Relaxed structures: LaScIn

In LaScIn, one In atom in 8 was replaced by Zn, Cd or Sn. All runs used one cell of 24 atoms, in which the atoms and the lattice relaxed.

LaScIn (P4/nmm), relaxed in r2SCAN:
{"group": "P4/nmm", "origin": 2, "cell": {"a": 4.824, "c": 7.774}, "sites": [["In", "2c", 0.25, 0.25, 0.7717], ["La", "2c", 0.25, 0.25, 0.3438], ["Sc", "2a", 0.25, 0.75, 0]]}

LaScIn (P4/nmm), relaxed in PBEsol:
{"group": "P4/nmm", "origin": 2, "cell": {"a": 4.69, "c": 7.825}, "sites": [["In", "2c", 0.25, 0.25, 0.7656], ["La", "2c", 0.25, 0.25, 0.3465], ["Sc", "2a", 0.25, 0.75, 0]]}

LaScIn (P4/nmm), relaxed in r2SCAN+D3(BJ)-ATM:
{"group": "P4/nmm", "origin": 2, "cell": {"a": 4.814, "c": 7.694}, "sites": [["In", "2c", 0.25, 0.25, 0.7729], ["La", "2c", 0.25, 0.25, 0.3445], ["Sc", "2a", 0.25, 0.75, 0]]}

LaScIn (P4/nmm), relaxed in HSE06:
{"group": "P4/nmm", "origin": 2, "cell": {"a": 4.826, "c": 7.8}, "sites": [["In", "2c", 0.25, 0.25, 0.7739], ["La", "2c", 0.25, 0.25, 0.3443], ["Sc", "2a", 0.25, 0.75, 0]]}

Zn substituting for In in LaScIn (P4/nmm), 1 in 8, relaxed in r2SCAN:
{"group": "I4mm", "cell": {"a": 9.655, "c": 15.289}, "sites": [["In", "2a", 0, 0, 0.8878], ["In", "4b", 0, 0.5, 0.3881], ["In", "8c", 0.2482, 0.2482, 0.6127], ["La", "2a", 0, 0, 0.1858], ["La", "2a", 0, 0, 0.6719], ["La", "4b", 0, 0.5, 0.1714], ["La", "8c", 0.2489, 0.2489, 0.327], ["Sc", "8d", 0, 0.2413, 0.4953], ["Sc", "8d", 0, 0.2499, 0.0012], ["Zn", "2a", 0, 0, 0.3907]]}

Zn substituting for In in LaScIn (P4/nmm), 1 in 8, relaxed in PBEsol:
{"group": "I4mm", "cell": {"a": 9.364, "c": 15.468}, "sites": [["In", "2a", 0, 0, 0.883], ["In", "4b", 0, 0.5, 0.3839], ["In", "8c", 0.249, 0.249, 0.6167], ["La", "2a", 0, 0, 0.1859], ["La", "2a", 0, 0, 0.6729], ["La", "4b", 0, 0.5, 0.1723], ["La", "8c", 0.2485, 0.2485, 0.3262], ["Sc", "8d", 0, 0.2427, 0.4957], ["Sc", "8d", 0, 0.2497, 0.0009], ["Zn", "2a", 0, 0, 0.3879]]}

Zn substituting for In in LaScIn (P4/nmm), 1 in 8, relaxed in r2SCAN+D3(BJ)-ATM:
{"group": "I4mm", "cell": {"a": 9.609, "c": 15.208}, "sites": [["In", "2a", 0, 0, 0.8877], ["In", "4b", 0, 0.5, 0.3878], ["In", "8c", 0.2482, 0.2482, 0.6129], ["La", "2a", 0, 0, 0.1859], ["La", "2a", 0, 0, 0.6723], ["La", "4b", 0, 0.5, 0.1715], ["La", "8c", 0.2489, 0.2489, 0.3269], ["Sc", "8d", 0, 0.2414, 0.4952], ["Sc", "8d", 0, 0.2499, 0.0013], ["Zn", "2a", 0, 0, 0.3904]]}

Zn substituting for In in LaScIn (P4/nmm), 1 in 8, relaxed in HSE06:
{"group": "I4mm", "cell": {"a": 9.66, "c": 15.367}, "sites": [["In", "2a", 0, 0, 0.8895], ["In", "4b", 0, 0.5, 0.3888], ["In", "8c", 0.2481, 0.2481, 0.612], ["La", "2a", 0, 0, 0.184], ["La", "2a", 0, 0, 0.6718], ["La", "4b", 0, 0.5, 0.1719], ["La", "8c", 0.2499, 0.2499, 0.3268], ["Sc", "8d", 0, 0.2413, 0.4957], ["Sc", "8d", 0, 0.2507, 0.0013], ["Zn", "2a", 0, 0, 0.39]]}

Cd substituting for In in LaScIn (P4/nmm), 1 in 8, relaxed in r2SCAN:
{"group": "I4mm", "cell": {"a": 9.665, "c": 15.443}, "sites": [["Cd", "2a", 0, 0, 0.3846], ["In", "2a", 0, 0, 0.8894], ["In", "4b", 0, 0.5, 0.3868], ["In", "8c", 0.2492, 0.2492, 0.6135], ["La", "2a", 0, 0, 0.1772], ["La", "2a", 0, 0, 0.6729], ["La", "4b", 0, 0.5, 0.1717], ["La", "8c", 0.2472, 0.2472, 0.8272], ["Sc", "8d", 0, 0.2458, 0.498], ["Sc", "8d", 0, 0.2519, 0.0011]]}

Cd substituting for In in LaScIn (P4/nmm), 1 in 8, relaxed in PBEsol:
{"group": "I4mm", "cell": {"a": 9.386, "c": 15.588}, "sites": [["Cd", "2a", 0, 0, 0.3828], ["In", "2a", 0, 0, 0.8841], ["In", "4b", 0, 0.5, 0.3832], ["In", "8c", 0.2497, 0.2497, 0.617], ["La", "2a", 0, 0, 0.1783], ["La", "2a", 0, 0, 0.6729], ["La", "4b", 0, 0.5, 0.1728], ["La", "8c", 0.2475, 0.2475, 0.8261], ["Sc", "8d", 0, 0.2474, 0.4985], ["Sc", "8d", 0, 0.2507, 0.0008]]}

Cd substituting for In in LaScIn (P4/nmm), 1 in 8, relaxed in r2SCAN+D3(BJ)-ATM:
{"group": "I4mm", "cell": {"a": 9.625, "c": 15.348}, "sites": [["Cd", "2a", 0, 0, 0.3844], ["In", "2a", 0, 0, 0.889], ["In", "4b", 0, 0.5, 0.3868], ["In", "8c", 0.2491, 0.2491, 0.6136], ["La", "2a", 0, 0, 0.1773], ["La", "2a", 0, 0, 0.673], ["La", "4b", 0, 0.5, 0.172], ["La", "8c", 0.2476, 0.2476, 0.827], ["Sc", "8d", 0, 0.2457, 0.498], ["Sc", "8d", 0, 0.2516, 0.0011]]}

Cd substituting for In in LaScIn (P4/nmm), 1 in 8, relaxed in HSE06:
{"group": "I4mm", "cell": {"a": 9.676, "c": 15.488}, "sites": [["Cd", "2a", 0, 0, 0.3847], ["In", "2a", 0, 0, 0.8921], ["In", "4b", 0, 0.5, 0.3875], ["In", "8c", 0.2488, 0.2488, 0.6125], ["La", "2a", 0, 0, 0.1776], ["La", "2a", 0, 0, 0.6736], ["La", "4b", 0, 0.5, 0.1714], ["La", "8c", 0.2462, 0.2462, 0.827], ["Sc", "8d", 0, 0.2455, 0.4977], ["Sc", "8d", 0, 0.2533, 0.0014]]}

Sn substituting for In in LaScIn (P4/nmm), 1 in 8, relaxed in r2SCAN:
{"group": "I4mm", "cell": {"a": 9.445, "c": 16.14}, "sites": [["In", "2a", 0, 0, 0.8908], ["In", "4b", 0, 0.5, 0.3825], ["In", "8c", 0.249, 0.249, 0.6174], ["La", "2a", 0, 0, 0.1655], ["La", "2a", 0, 0, 0.6806], ["La", "4b", 0, 0.5, 0.173], ["La", "8c", 0.2494, 0.2494, 0.3267], ["Sc", "8d", 0, 0.2413, 0.5], ["Sc", "8d", 0, 0.2571, 0.0007], ["Sn", "2a", 0, 0, 0.3728]]}

Sn substituting for In in LaScIn (P4/nmm), 1 in 8, relaxed in PBEsol:
{"group": "I4mm", "cell": {"a": 9.299, "c": 15.881}, "sites": [["In", "2a", 0, 0, 0.885], ["In", "4b", 0, 0.5, 0.3821], ["In", "8c", 0.2493, 0.2493, 0.6181], ["La", "2a", 0, 0, 0.1691], ["La", "2a", 0, 0, 0.6784], ["La", "4b", 0, 0.5, 0.174], ["La", "8c", 0.248, 0.248, 0.3262], ["Sc", "8d", 0, 0.246, 0.5004], ["Sc", "8d", 0, 0.2526, 0], ["Sn", "2a", 0, 0, 0.3766]]}

Sn substituting for In in LaScIn (P4/nmm), 1 in 8, relaxed in r2SCAN+D3(BJ)-ATM:
{"group": "I4mm", "cell": {"a": 9.404, "c": 16.053}, "sites": [["In", "2a", 0, 0, 0.8912], ["In", "4b", 0, 0.5, 0.3826], ["In", "8c", 0.2488, 0.2488, 0.6174], ["La", "2a", 0, 0, 0.1653], ["La", "2a", 0, 0, 0.6815], ["La", "4b", 0, 0.5, 0.1736], ["La", "8c", 0.2498, 0.2498, 0.3262], ["Sc", "8d", 0, 0.2409, 0.4998], ["Sc", "8d", 0, 0.2572, 0.0009], ["Sn", "2a", 0, 0, 0.3721]]}

Sn substituting for In in LaScIn (P4/nmm), 1 in 8, relaxed in HSE06:
{"group": "I4mm", "cell": {"a": 9.474, "c": 16.101}, "sites": [["In", "2a", 0, 0, 0.8942], ["In", "4b", 0, 0.5, 0.384], ["In", "8c", 0.2489, 0.2489, 0.6161], ["La", "2a", 0, 0, 0.1635], ["La", "2a", 0, 0, 0.6825], ["La", "4b", 0, 0.5, 0.1725], ["La", "8c", 0.2498, 0.2498, 0.8269], ["Sc", "8d", 0, 0.2386, 0.4998], ["Sc", "8d", 0, 0.259, 0.0013], ["Sn", "2a", 0, 0, 0.3706]]}
